Relaxed structures: SmRh3C

In SmRh3C, one Sm atom in 7 was replaced by Ba or Hf. All runs used one cell of 35 atoms, in which the atoms and the lattice relaxed.

SmRh3C (R-3m), spin-polarized, relaxed in PBEsol (VASP):
{"group": "R-3m", "cell": {"a": 5.868, "c": 7.185}, "sites": [["C", "3b", 0, 0, 0.5], ["Rh", "9e", 0, 0.5, 0], ["Sm", "3a", 0, 0, 0]]}

SmRh3C (R-3m), spin-polarized, relaxed in r2SCAN (our DFT code):
{"group": "R-3m", "cell": {"a": 5.917, "c": 7.244}, "sites": [["C", "3b", 0, 0, 0.5], ["Rh", "9e", 0, 0.5, 0], ["Sm", "3a", 0, 0, 0]]}

Hf substituting for Sm in SmRh3C (R-3m), 1 in 7, spin-polarized, relaxed in PBEsol (VASP):
{"group": "R-3", "cell": {"a": 15.488, "c": 7.164}, "sites": [["C", "3b", 0, 0, 0.5], ["C", "18f", 0.0479, 0.809, 0.1666], ["Hf", "3a", 0, 0, 0], ["Rh", "9e", 0, 0.5, 0], ["Rh", "18f", 0.023, 0.9078, 0.3227], ["Rh", "18f", 0.0234, 0.4055, 0.3364], ["Rh", "18f", 0.0691, 0.207, 0], ["Sm", "18f", 0.0477, 0.8093, 0.664]]}
